Relaxed structures: SiTe2

In SiTe2, one Si atom in 9 was replaced by Na, Ti or Re. All runs used one cell of 27 atoms, in which the atoms and the lattice relaxed.

Na substituting for Si in SiTe2 (P-3m1), 1 in 9, relaxed in r2SCAN+rVV10 (VASP):
{"group": "R-3m", "cell": {"a": 11.378, "c": 20.811}, "sites": [["Na", "3a", 0, 0, 0], ["Si", "6c", 0, 0, 0.3324], ["Si", "18f", 0, 0.3298, 0], ["Te", "18h", 0.0863, 0.5432, 0.5839], ["Te", "18h", 0.1073, 0.5536, 0.923], ["Te", "18h", 0.1099, 0.2198, 0.5892]]}

Na substituting for Si in SiTe2 (P-3m1), 1 in 9, relaxed in rev-vdW-DF2 (VASP):
{"group": "R-3m", "cell": {"a": 11.359, "c": 20.502}, "sites": [["Na", "3a", 0, 0, 0], ["Si", "6c", 0, 0, 0.329], ["Si", "18f", 0, 0.3294, 0], ["Te", "18h", 0.0887, 0.5444, 0.5807], ["Te", "18h", 0.1046, 0.5523, 0.9189], ["Te", "18h", 0.1091, 0.2183, 0.5877]]}

Ti substituting for Si in SiTe2 (P-3m1), 1 in 9, relaxed in r2SCAN+rVV10 (VASP):
{"group": "R-3m", "cell": {"a": 11.398, "c": 20.377}, "sites": [["Si", "6c", 0, 0, 0.3282], ["Si", "18f", 0, 0.3334, 0], ["Te", "18h", 0.1059, 0.553, 0.9201], ["Te", "18h", 0.1091, 0.5546, 0.586], ["Te", "18h", 0.1102, 0.2204, 0.5894], ["Ti", "3a", 0, 0, 0]]}

Ti substituting for Si in SiTe2 (P-3m1), 1 in 9, relaxed in rev-vdW-DF2 (VASP):
{"group": "R-3m", "cell": {"a": 11.4, "c": 20.06}, "sites": [["Si", "6c", 0, 0, 0.3265], ["Si", "18f", 0, 0.3333, 0], ["Te", "18h", 0.1046, 0.5523, 0.9168], ["Te", "18h", 0.1096, 0.2193, 0.5871], ["Te", "18h", 0.1108, 0.2217, 0.9168], ["Ti", "3a", 0, 0, 0]]}

Re substituting for Si in SiTe2 (P-3m1), 1 in 9, relaxed in r2SCAN+rVV10 (VASP):
{"group": "R-3m", "cell": {"a": 11.473, "c": 19.833}, "sites": [["Re", "3a", 0, 0, 0], ["Si", "6c", 0, 0, 0.3285], ["Si", "18f", 0, 0.3359, 0], ["Te", "18h", 0.1067, 0.5534, 0.9186], ["Te", "18h", 0.1081, 0.2162, 0.5865], ["Te", "18h", 0.1096, 0.2192, 0.9229]]}

Re substituting for Si in SiTe2 (P-3m1), 1 in 9, relaxed in rev-vdW-DF2 (VASP) (doubtful: it relaxed to a cell whose proportions differ from the given one's by over 8%):
{"group": "R-3m", "cell": {"a": 11.705, "c": 18.185}, "sites": [["Re", "3a", 0, 0, 0], ["Si", "6c", 0, 0, 0.3375], ["Si", "18f", 0, 0.3363, 0], ["Te", "18h", 0.109, 0.218, 0.918], ["Te", "18h", 0.1099, 0.2197, 0.2475], ["Te", "18h", 0.1107, 0.5554, 0.2424]]}
